Ag6InSn (Cmme)

This crystal was derived from Ag3In (I4/mmm) by making a 2 + 2 superlattice of In and Sn (110) planes.

Method
r2SCAN: meta-GGA DFT (VASP), gave the structure
PBEsol: plane-wave DFT (VASP), relaxed for itself
PET-OMat-S: machine-learned potential, relaxed for itself

Computing times, on virtual CPUs of a shared AMD EPYC server
Method | k-points | One run
r2SCAN (VASP) | 7×7×3 | 3.3 min on 12 CPUs
PBEsol (VASP) | 7×7×3 | 3.3 min on 4 CPUs
PET-OMat-S | n/a | under 1 s on 1 CPU
One run is the wall time to compute the 16-atom cell from scratch, at fixed geometry with those k-points, plus any analysis of its bands, orbitals and charges, which differs between methods.

The density of states is a broadened average over interpolated bands, and can be 20% or more from the value at the Fermi level itself.

Structure
data_Ag6InSn
_symmetry_space_group_name_H-M 'Cmme'
_symmetry_Int_Tables_number 67
_cell_length_a 5.973
_cell_length_b 8.366
_cell_length_c 11.93
_cell_angle_alpha 90
_cell_angle_beta 90
_cell_angle_gamma 90
loop_
_atom_site_label
_atom_site_fract_x
_atom_site_fract_y
_atom_site_fract_z
Ag1 0 0.25 0.6273
Ag2 0 0.25 0.1234
Ag3 0.25 0 0.5
Ag4 0.25 0 0
Ag5 0.25 0 0.2477
Sn1 0 0.25 0.3741
In1 0 0.75 0.1234

Properties
Property | Method and value
Formation energy (eV/atom) | r2SCAN gives −0.006, PBEsol gives −0.049, PET-OMat-S gives −0.032
Volume per atom (Å³) | r2SCAN gives 18.63, PBEsol gives 17.96, PET-OMat-S gives 19.25
Bulk modulus (GPa) | PET-OMat-S gives 71
Density of states within 0.4 eV of E_F (states/eV per atom) | r2SCAN gives 0.25, PBEsol gives 0.26

It has no band gap in r2SCAN.

Stability
At 0 K, PET-OMat-S finds no imaginary vibration in a supercell of 64 atoms.